Relaxed structures: AgInO2

In AgInO2, one Ag atom in 7 was replaced by Li, Ga or W. All runs used one cell of 28 atoms, in which the atoms and the lattice relaxed.

Li substituting for Ag in AgInO2 (R-3m), 1 in 7, relaxed in r2SCAN:
{"group": "R-3", "cell": {"a": 8.7, "c": 18.72}, "sites": [["Ag", "18f", 0.037, 0.8116, 0.6673], ["In", "3b", 0, 0, 0.5], ["In", "18f", 0.0478, 0.8123, 0.1624], ["Li", "3a", 0, 0, 0], ["O", "6c", 0, 0, 0.1014], ["O", "18f", 0.0426, 0.8061, 0.5568], ["O", "18f", 0.0467, 0.8126, 0.7778]]}

Li substituting for Ag in AgInO2 (R-3m), 1 in 7, relaxed in PBEsol:
{"group": "R-3", "cell": {"a": 8.698, "c": 18.608}, "sites": [["Ag", "18f", 0.0354, 0.812, 0.6672], ["In", "3b", 0, 0, 0.5], ["In", "18f", 0.0479, 0.8125, 0.1625], ["Li", "3a", 0, 0, 0], ["O", "6c", 0, 0, 0.1016], ["O", "18f", 0.0423, 0.8058, 0.5572], ["O", "18f", 0.0468, 0.8123, 0.7773]]}

Li substituting for Ag in AgInO2 (R-3m), 1 in 7, relaxed in r2SCAN+rVV10:
{"group": "R-3", "cell": {"a": 8.658, "c": 18.683}, "sites": [["Ag", "18f", 0.0369, 0.8114, 0.6673], ["In", "3b", 0, 0, 0.5], ["In", "18f", 0.0478, 0.8123, 0.1622], ["Li", "3a", 0, 0, 0], ["O", "6c", 0, 0, 0.101], ["O", "18f", 0.0422, 0.8058, 0.557], ["O", "18f", 0.0467, 0.8128, 0.7777]]}

Li substituting for Ag in AgInO2 (R-3m), 1 in 7, relaxed in r2SCANh:
{"group": "R-3", "cell": {"a": 8.677, "c": 18.669}, "sites": [["Ag", "18f", 0.0383, 0.2271, 0.6673], ["In", "3b", 0, 0, 0.5], ["In", "18f", 0.0478, 0.2356, 0.1626], ["Li", "3a", 0, 0, 0], ["O", "6c", 0, 0, 0.1016], ["O", "18f", 0.043, 0.2367, 0.5567], ["O", "18f", 0.0468, 0.2342, 0.7779]]}

Li substituting for Ag in AgInO2 (R-3m), 1 in 7, relaxed in HSE06:
{"group": "R-3", "cell": {"a": 8.722, "c": 18.662}, "sites": [["Ag", "18f", 0.0406, 0.2298, 0.6672], ["In", "3b", 0, 0, 0.5], ["In", "18f", 0.0477, 0.2355, 0.1629], ["Li", "3a", 0, 0, 0], ["O", "6c", 0, 0, 0.1018], ["O", "18f", 0.0437, 0.2371, 0.5565], ["O", "18f", 0.047, 0.2347, 0.778]]}

Ga substituting for Ag in AgInO2 (R-3m), 1 in 7, relaxed in r2SCAN:
28
Lattice="-1.6405 4.7584 -6.2735 -3.2845 -3.8135 -6.2777 -4.9448 0.958 6.2843" pbc="T T T"
O -4.96 0.98 -10.684
O -6.548 1.91 -8.37
O -3.341 1.901 -8.411
O -4.951 -0.872 -8.348
Ag -5.009 -0.818 -6.268
Ag -6.517 1.912 -6.284
Ag -3.328 1.876 -6.285
O -4.982 -0.918 -4.193
O -6.588 1.934 -4.206
O -3.287 1.9 -4.166
In -3.306 -1.881 -3.22
In -8.24 0.978 -3.164
In -3.31 3.834 -3.175
In -4.944 0.978 -3.116
In -6.599 3.829 -3.097
In -6.598 -1.875 -3.033
In -1.654 0.981 -3.028
O -4.934 2.883 -2.073
O -3.311 -0.013 -2.042
O -6.591 0.058 -2.029
Ag -3.382 0.018 0.035
Ag -6.539 0.143 0.042
Ag -4.915 2.849 0.046
Ga -6.607 5.003 0.028
O -6.564 0.078 2.12
O -3.349 0.061 2.12
O -4.946 2.845 2.172
O -4.957 0.983 4.441

Ga substituting for Ag in AgInO2 (R-3m), 1 in 7, relaxed in PBEsol:
28
Lattice="-1.641 4.7542 -6.2342 -3.285 -3.8145 -6.2417 -4.9421 0.9596 6.2458" pbc="T T T"
O -4.957 0.962 -10.615
O -4.951 -0.879 -8.282
O -6.549 1.907 -8.309
O -3.336 1.904 -8.344
Ag -5.025 -0.799 -6.228
Ag -6.501 1.905 -6.245
Ag -3.327 1.869 -6.244
O -4.985 -0.917 -4.176
O -6.586 1.933 -4.19
O -3.284 1.899 -4.151
In -3.306 -1.883 -3.206
In -8.239 0.979 -3.14
In -4.943 0.978 -3.097
In -6.596 3.829 -3.091
In -3.307 3.832 -3.15
In -6.598 -1.876 -3.017
In -1.653 0.977 -3.006
O -3.313 -0.017 -2.025
O -6.592 0.058 -2.011
O -4.934 2.884 -2.047
Ag -3.391 0.009 0.03
Ag -6.525 0.166 0.037
Ag -4.916 2.848 0.046
Ga -6.613 4.977 0.029
O -6.565 0.08 2.091
O -3.34 0.061 2.091
O -4.947 2.85 2.144
O -4.954 0.969 4.408

Ga substituting for Ag in AgInO2 (R-3m), 1 in 7, relaxed in r2SCAN+rVV10:
28
Lattice="-1.6304 4.7338 -6.261 -3.2666 -3.7953 -6.2658 -4.9209 0.9536 6.274" pbc="T T T"
O -4.932 0.977 -10.666
O -3.322 1.891 -8.389
O -4.922 -0.868 -8.329
O -6.51 1.899 -8.348
Ag -4.983 -0.818 -6.256
Ag -6.48 1.908 -6.27
Ag -3.32 1.853 -6.272
O -4.96 -0.914 -4.188
O -6.553 1.929 -4.2
O -3.269 1.888 -4.162
In -3.289 -1.871 -3.216
In -8.198 0.974 -3.161
In -3.291 3.816 -3.171
In -4.919 0.973 -3.108
In -6.563 3.812 -3.086
In -6.564 -1.865 -3.022
In -1.645 0.976 -3.02
O -4.904 2.87 -2.062
O -3.295 -0.015 -2.034
O -6.56 0.06 -2.02
Ag -3.363 0.018 0.036
Ag -6.51 0.143 0.044
Ag -4.876 2.826 0.048
Ga -6.578 4.969 0.03
O -6.53 0.079 2.114
O -3.332 0.063 2.113
O -4.922 2.83 2.163
O -4.932 0.981 4.437

Ga substituting for Ag in AgInO2 (R-3m), 1 in 7, relaxed in r2SCANh:
28
Lattice="-1.6356 4.7489 -6.2591 -3.2759 -3.8035 -6.2611 -4.9316 0.9538 6.2687" pbc="T T T"
O -4.947 0.988 -10.651
O -3.331 1.896 -8.394
O -4.936 -0.868 -8.331
O -6.533 1.907 -8.35
Ag -4.985 -0.83 -6.253
Ag -6.51 1.91 -6.268
Ag -3.313 1.873 -6.269
O -4.965 -0.917 -4.18
O -6.571 1.929 -4.195
O -3.281 1.896 -4.151
In -3.296 -1.875 -3.204
In -8.217 0.975 -3.156
In -3.301 3.826 -3.165
In -4.931 0.976 -3.108
In -6.581 3.82 -3.088
In -6.579 -1.87 -3.03
In -1.65 0.98 -3.027
O -4.922 2.876 -2.072
O -3.3 -0.01 -2.038
O -6.572 0.056 -2.026
Ag -3.359 0.019 0.036
Ag -6.529 0.125 0.042
Ag -4.91 2.844 0.045
Ga -6.597 5.009 0.027
O -6.546 0.074 2.118
O -3.34 0.058 2.117
O -4.932 2.838 2.166
O -4.943 0.989 4.423

Ga substituting for Ag in AgInO2 (R-3m), 1 in 7, relaxed in HSE06:
28
Lattice="-1.646 4.7743 -6.267 -3.2954 -3.8239 -6.2694 -4.9533 0.9581 6.2734" pbc="T T T"
O -4.976 0.995 -10.637
O -6.579 1.919 -8.358
O -3.343 1.908 -8.401
O -4.964 -0.882 -8.341
Ag -4.996 -0.858 -6.26
Ag -6.574 1.914 -6.275
Ag -3.31 1.902 -6.274
O -4.981 -0.924 -4.182
O -6.608 1.932 -4.198
O -3.3 1.91 -4.152
In -3.314 -1.886 -3.191
In -8.259 0.979 -3.152
In -3.319 3.845 -3.157
In -6.613 -1.881 -3.053
In -4.956 0.979 -3.114
In -6.614 3.838 -3.106
In -1.659 0.985 -3.047
O -4.955 2.889 -2.081
O -6.604 0.048 -2.037
O -3.312 -0.005 -2.045
Ag -3.345 0.015 0.033
Ag -6.573 0.099 0.036
Ag -4.963 2.88 0.038
Ga -6.639 5.076 0.023
O -6.582 0.065 2.115
O -3.348 0.051 2.116
O -4.955 2.861 2.162
O -4.967 0.996 4.397

W substituting for Ag in AgInO2 (R-3m), 1 in 7, spin-polarized, relaxed in r2SCAN:
{"group": "R-3", "cell": {"a": 8.734, "c": 19.104}, "sites": [["Ag", "18f", 0.0635, 0.4705, 0.3348], ["In", "3b", 0, 0, 0.5], ["In", "18f", 0.0469, 0.2451, 0.1696], ["O", "6c", 0, 0, 0.098], ["O", "18f", 0.0454, 0.2319, 0.7801], ["O", "18f", 0.056, 0.2403, 0.5566], ["W", "3a", 0, 0, 0]]}

W substituting for Ag in AgInO2 (R-3m), 1 in 7, spin-polarized, relaxed in PBEsol:
{"group": "R-3", "cell": {"a": 8.743, "c": 18.952}, "sites": [["Ag", "18f", 0.0509, 0.4658, 0.3346], ["In", "3b", 0, 0, 0.5], ["In", "18f", 0.0468, 0.2453, 0.1708], ["O", "6c", 0, 0, 0.0984], ["O", "18f", 0.046, 0.2335, 0.7791], ["O", "18f", 0.0579, 0.2413, 0.5571], ["W", "3a", 0, 0, 0]]}

W substituting for Ag in AgInO2 (R-3m), 1 in 7, spin-polarized, relaxed in r2SCAN+rVV10:
{"group": "R-3", "cell": {"a": 8.683, "c": 19.058}, "sites": [["Ag", "18f", 0.0671, 0.4717, 0.3347], ["In", "3b", 0, 0, 0.5], ["In", "18f", 0.0469, 0.2447, 0.1694], ["O", "6c", 0, 0, 0.0983], ["O", "18f", 0.0455, 0.2322, 0.7797], ["O", "18f", 0.0555, 0.2401, 0.5569], ["W", "3a", 0, 0, 0]]}

W substituting for Ag in AgInO2 (R-3m), 1 in 7, spin-polarized, relaxed in r2SCANh:
{"group": "R-3", "cell": {"a": 8.711, "c": 19.037}, "sites": [["Ag", "18f", 0.069, 0.8075, 0.6682], ["In", "3b", 0, 0, 0.5], ["In", "18f", 0.0469, 0.8018, 0.1692], ["O", "6c", 0, 0, 0.0981], ["O", "18f", 0.0453, 0.8137, 0.7803], ["O", "18f", 0.0554, 0.8155, 0.5565], ["W", "3a", 0, 0, 0]]}
